Relaxed structures: LaPdCd

One point defect at a time was put into LaPdCd: Cd vacancy; Cd-on-La antisite; Pd interstitial. The perfect cell has 27 atoms. Its lattice was held, and the atoms relaxed.

LaPdCd (P31m), relaxed in r2SCAN:
{"group": "P31m", "cell": {"a": 7.752, "c": 4.133}, "sites": [["Cd", "3c", 0, 0.2452, 0.5], ["La", "3c", 0, 0.5902, 0.0001], ["Pd", "1a", 0, 0, 0.0001], ["Pd", "2b", "1/3", "2/3", 0.4997]]}

LaPdCd (P31m), relaxed in PBEsol:
{"group": "P31m", "cell": {"a": 7.637, "c": 4.096}, "sites": [["Cd", "3c", 0, 0.2466, 0.5], ["La", "3c", 0, 0.5907, 0.9999], ["Pd", "1a", 0, 0, 0], ["Pd", "2b", "1/3", "2/3", 0.5003]]}

A neutral Cd vacancy in LaPdCd (P31m), 27-atom cell, relaxed in r2SCAN:
26
Lattice="3.8762 6.7137 -4.1331 3.8762 -6.7137 -4.1331 -7.7523 0 -4.1331" pbc="T T T"
Cd 0.925 -1.652 -10.321
Cd -1.867 0 -10.333
Cd 0.925 1.652 -10.321
La -1.604 -2.761 -8.275
Pd 0.024 0 -8.255
La 3.187 0 -8.272
La -1.604 2.761 -8.275
Pd -0.108 -4.398 -6.172
Pd 3.871 -2.251 -6.223
Pd -3.871 -2.24 -6.206
Cd 0.967 -1.636 -6.174
Cd -1.882 0 -6.208
Cd 0.967 1.636 -6.174
Pd -3.871 2.24 -6.206
Pd 3.871 2.251 -6.223
Pd -0.108 4.398 -6.172
La 2.294 -4.032 -4.178
Pd -7.64 0 -4.16
La 2.294 4.032 -4.178
La -1.602 -2.713 -4.092
La -4.558 0 -4.105
Pd -0.013 0 -4.098
La 3.198 0 -4.149
La -1.602 2.713 -4.092
Cd 0.981 -1.644 -2.097
Cd 0.981 1.644 -2.097

A neutral Cd vacancy in LaPdCd (P31m), 27-atom cell, relaxed in PBEsol:
26
Lattice="3.8187 6.6142 -4.096 3.8187 -6.6142 -4.096 -7.6374 0 -4.096" pbc="T T T"
Cd 0.917 -1.625 -10.245
Cd -1.848 0 -10.238
Cd 0.917 1.625 -10.245
La -1.57 -2.711 -8.198
Pd 0.031 0 -8.181
La 3.142 0 -8.201
La -1.57 2.711 -8.198
Pd -3.809 -2.211 -6.153
Pd 3.815 -2.208 -6.165
Cd -1.862 0 -6.152
Pd -3.809 2.211 -6.153
Pd 3.815 2.208 -6.165
Pd -0.097 -4.336 -6.116
Cd 0.951 -1.608 -6.101
Cd 0.951 1.608 -6.101
Pd -0.097 4.336 -6.116
La 2.263 -3.98 -4.147
La -1.583 -2.678 -4.054
Pd -7.56 0 -4.149
La -4.482 0 -4.072
La 3.144 0 -4.105
La -1.583 2.678 -4.054
La 2.263 3.98 -4.147
Pd -0.052 0 -4.031
Cd 0.98 -1.64 -2.08
Cd 0.98 1.64 -2.08

A neutral Cd-on-La antisite in LaPdCd (P31m), 27-atom cell, relaxed in r2SCAN:
27
Lattice="3.8762 6.7137 -4.1331 3.8762 -6.7137 -4.1331 -7.7523 0 -4.1331" pbc="T T T"
Cd 0.97 -1.606 -10.362
Cd 0.97 1.606 -10.362
Cd -1.907 0 -10.305
La -1.544 -2.823 -8.274
La 3.152 0 -8.271
Pd 7.71 0 -8.285
La -1.544 2.823 -8.274
Pd -0.011 0 -8.238
Pd -0.029 -4.516 -6.226
Pd 3.889 -2.254 -6.189
Pd -3.856 -2.235 -6.19
Cd 0.963 -1.671 -6.191
Cd -1.95 0 -6.165
Cd 0.963 1.671 -6.191
Pd -3.856 2.235 -6.19
Pd 3.889 2.254 -6.189
Pd -0.029 4.516 -6.226
Cd -4.599 0 -4.169
La 2.275 -3.964 -4.135
La -1.598 -2.702 -4.121
Pd 0.024 0 -4.132
La 3.203 0 -4.107
La -1.598 2.702 -4.121
La 2.275 3.964 -4.135
Cd -1.987 0 -2.129
Cd 0.987 -1.609 -2.041
Cd 0.987 1.609 -2.041

A neutral Cd-on-La antisite in LaPdCd (P31m), 27-atom cell, relaxed in PBEsol:
27
Lattice="3.8187 6.6142 -4.096 3.8187 -6.6142 -4.096 -7.6374 0 -4.096" pbc="T T T"
Cd 0.956 -1.587 -10.265
Cd 0.956 1.587 -10.265
Cd -1.884 0 -10.219
La -1.523 -2.77 -8.196
Pd -0.021 0 -8.158
La 3.108 0 -8.198
La -1.523 2.77 -8.196
Pd -0.027 -4.438 -6.171
Pd -0.027 4.438 -6.171
Pd -3.8 -2.217 -6.134
Pd 3.833 -2.218 -6.134
Cd 0.953 -1.652 -6.134
Cd -1.939 0 -6.094
Cd 0.953 1.652 -6.134
Pd -3.8 2.217 -6.134
Pd 3.833 2.218 -6.134
La 2.247 -3.912 -4.102
La -1.572 -2.67 -4.085
Cd -4.546 0 -4.126
Pd 0.029 0 -4.094
La 3.15 0 -4.071
La -1.572 2.67 -4.085
La 2.247 3.912 -4.102
Cd -1.962 0 -2.119
Cd 0.981 -1.6 -2.028
Cd 0.981 1.6 -2.028
Pd -0.035 0 -0.027

A neutral Pd interstitial in LaPdCd (P31m), 27-atom cell, relaxed in r2SCAN:
28
Lattice="3.8762 6.7137 -4.1331 3.8762 -6.7137 -4.1331 -7.7523 0 -4.1331" pbc="T T T"
Pd -0.022 -0.046 -12.36
Cd 0.903 -1.661 -10.274
Cd -1.945 -0.053 -10.305
Cd 0.94 1.636 -10.322
La 3.135 -0.054 -8.283
Pd -0.088 0.062 -8.276
La -1.808 -2.711 -8.25
La -1.487 2.8 -8.241
Cd 0.795 -1.682 -6.379
Pd -0.04 -4.56 -6.285
Pd 3.868 -2.267 -6.338
Pd 3.875 2.288 -6.266
Cd 0.971 1.658 -6.219
Pd -0.029 4.467 -6.209
Pd -3.861 -2.233 -6.085
Cd -1.89 0.02 -6.119
Pd -3.88 2.332 -6.033
La 2.19 -4.353 -4.182
La -1.516 -2.792 -4.178
Pd 2.307 -1.765 -4.174
La -4.597 -0.022 -4.114
Pd 0.06 0.009 -4.142
La 3.385 0.552 -4.077
La -1.573 2.715 -4.132
La 2.223 4.004 -4.121
Cd -1.912 -0.105 -2.17
Cd 0.931 1.64 -2.043
Cd 0.862 -1.655 -1.948

A neutral Pd interstitial in LaPdCd (P31m), 27-atom cell, relaxed in PBEsol:
28
Lattice="3.8187 6.6142 -4.096 3.8187 -6.6142 -4.096 -7.6374 0 -4.096" pbc="T T T"
Pd -0.035 -0.055 -12.245
Cd 0.895 -1.641 -10.174
Cd 0.917 1.622 -10.232
La -1.786 -2.656 -8.169
La 3.083 -0.045 -8.221
Pd -0.101 0.059 -8.202
La -1.48 2.752 -8.164
Pd 3.809 -2.24 -6.31
Cd 0.8 -1.666 -6.326
Pd -0.042 -4.49 -6.245
Cd 0.96 1.637 -6.174
Pd 3.815 2.259 -6.217
Pd -0.025 4.396 -6.154
Cd 5.696 -0.052 -6.118
Cd -1.872 0.023 -6.051
Pd -3.806 -2.196 -6.008
Pd -3.827 2.301 -5.948
La 2.142 -4.297 -4.152
La -1.484 -2.747 -4.145
Pd 2.318 -1.74 -4.14
La -4.539 -0.031 -4.072
Pd 0.085 -0.002 -4.11
La -1.537 2.671 -4.094
La 2.199 3.94 -4.088
La 3.331 0.571 -4.026
Cd -1.885 -0.106 -2.161
Cd 0.919 1.618 -2.009
Cd 0.862 -1.633 -1.935
